Relaxed structures: RuPt6Ag3

In RuPt6Ag3, every Ru atom was replaced by Rh or Ir. Each began in the structure of RuPt6Ag3, and the atoms and the lattice relaxed within its symmetry.

RuPt6Ag3 (P3m1), relaxed in HSE06:
{"group": "P3m1", "cell": {"a": 2.754, "c": 23.611}, "sites": [["Ag", "1b", "1/3", "2/3", 0.0569], ["Ag", "1b", "1/3", "2/3", 0.6469], ["Ag", "1c", "2/3", "1/3", 0.9522], ["Pt", "1b", "1/3", "2/3", 0.4436], ["Pt", "1b", "1/3", "2/3", 0.8507], ["Pt", "1c", "2/3", "1/3", 0.1603], ["Pt", "1c", "2/3", "1/3", 0.3433], ["Pt", "1c", "2/3", "1/3", 0.5446], ["Pt", "1c", "2/3", "1/3", 0.7489], ["Ru", "1b", "1/3", "2/3", 0.2526]]}

RuPt6Ag3 (P3m1), relaxed in HSE12:
{"group": "P3m1", "cell": {"a": 2.75, "c": 23.61}, "sites": [["Ag", "1b", "1/3", "2/3", 0.0572], ["Ag", "1b", "1/3", "2/3", 0.6468], ["Ag", "1c", "2/3", "1/3", 0.9523], ["Pt", "1b", "1/3", "2/3", 0.4434], ["Pt", "1b", "1/3", "2/3", 0.8509], ["Pt", "1c", "2/3", "1/3", 0.1605], ["Pt", "1c", "2/3", "1/3", 0.3429], ["Pt", "1c", "2/3", "1/3", 0.5446], ["Pt", "1c", "2/3", "1/3", 0.7489], ["Ru", "1b", "1/3", "2/3", 0.2525]]}

RhPt6Ag3 (P3m1), spin-polarized, relaxed in PBEsol:
{"group": "P3m1", "cell": {"a": 2.744, "c": 23.445}, "sites": [["Ag", "1b", "1/3", "2/3", 0.054], ["Ag", "1b", "1/3", "2/3", 0.6479], ["Ag", "1c", "2/3", "1/3", 0.9516], ["Pt", "1b", "1/3", "2/3", 0.4461], ["Pt", "1b", "1/3", "2/3", 0.8504], ["Pt", "1c", "2/3", "1/3", 0.1563], ["Pt", "1c", "2/3", "1/3", 0.3463], ["Pt", "1c", "2/3", "1/3", 0.5464], ["Pt", "1c", "2/3", "1/3", 0.7493], ["Rh", "1b", "1/3", "2/3", 0.2517]]}

RhPt6Ag3 (P3m1), spin-polarized, relaxed in HSE06 (doubtful):
{"group": "P3m1", "cell": {"a": 2.766, "c": 23.634}, "sites": [["Ag", "1b", "1/3", "2/3", 0.0552], ["Ag", "1b", "1/3", "2/3", 0.6471], ["Ag", "1c", "2/3", "1/3", 0.9509], ["Pt", "1b", "1/3", "2/3", 0.4454], ["Pt", "1b", "1/3", "2/3", 0.8498], ["Pt", "1c", "2/3", "1/3", 0.158], ["Pt", "1c", "2/3", "1/3", 0.3464], ["Pt", "1c", "2/3", "1/3", 0.5454], ["Pt", "1c", "2/3", "1/3", 0.7487], ["Rh", "1b", "1/3", "2/3", 0.2531]]}

RhPt6Ag3 (P3m1), spin-polarized, relaxed in HSE12 (doubtful):
{"group": "P3m1", "cell": {"a": 2.764, "c": 23.633}, "sites": [["Ag", "1b", "1/3", "2/3", 0.0553], ["Ag", "1b", "1/3", "2/3", 0.6471], ["Ag", "1c", "2/3", "1/3", 0.9509], ["Pt", "1b", "1/3", "2/3", 0.4454], ["Pt", "1b", "1/3", "2/3", 0.8499], ["Pt", "1c", "2/3", "1/3", 0.1581], ["Pt", "1c", "2/3", "1/3", 0.3466], ["Pt", "1c", "2/3", "1/3", 0.5452], ["Pt", "1c", "2/3", "1/3", 0.7486], ["Rh", "1b", "1/3", "2/3", 0.253]]}

IrPt6Ag3 (P3m1), relaxed in PBEsol:
{"group": "P3m1", "cell": {"a": 2.749, "c": 23.448}, "sites": [["Ag", "1b", "1/3", "2/3", 0.0537], ["Ag", "1b", "1/3", "2/3", 0.648], ["Ag", "1c", "2/3", "1/3", 0.9513], ["Ir", "1b", "1/3", "2/3", 0.2518], ["Pt", "1b", "1/3", "2/3", 0.4464], ["Pt", "1b", "1/3", "2/3", 0.8502], ["Pt", "1c", "2/3", "1/3", 0.1561], ["Pt", "1c", "2/3", "1/3", 0.3467], ["Pt", "1c", "2/3", "1/3", 0.5466], ["Pt", "1c", "2/3", "1/3", 0.7493]]}

IrPt6Ag3 (P3m1), relaxed in HSE06:
{"group": "P3m1", "cell": {"a": 2.76, "c": 23.644}, "sites": [["Ag", "1b", "1/3", "2/3", 0.0559], ["Ag", "1b", "1/3", "2/3", 0.6471], ["Ag", "1c", "2/3", "1/3", 0.9514], ["Ir", "1b", "1/3", "2/3", 0.253], ["Pt", "1b", "1/3", "2/3", 0.4447], ["Pt", "1b", "1/3", "2/3", 0.8503], ["Pt", "1c", "2/3", "1/3", 0.1586], ["Pt", "1c", "2/3", "1/3", 0.3448], ["Pt", "1c", "2/3", "1/3", 0.5453], ["Pt", "1c", "2/3", "1/3", 0.7489]]}

IrPt6Ag3 (P3m1), relaxed in HSE12:
{"group": "P3m1", "cell": {"a": 2.756, "c": 23.651}, "sites": [["Ag", "1b", "1/3", "2/3", 0.0561], ["Ag", "1b", "1/3", "2/3", 0.6471], ["Ag", "1c", "2/3", "1/3", 0.9515], ["Ir", "1b", "1/3", "2/3", 0.2532], ["Pt", "1b", "1/3", "2/3", 0.4445], ["Pt", "1b", "1/3", "2/3", 0.8504], ["Pt", "1c", "2/3", "1/3", 0.1587], ["Pt", "1c", "2/3", "1/3", 0.3445], ["Pt", "1c", "2/3", "1/3", 0.5452], ["Pt", "1c", "2/3", "1/3", 0.7488]]}
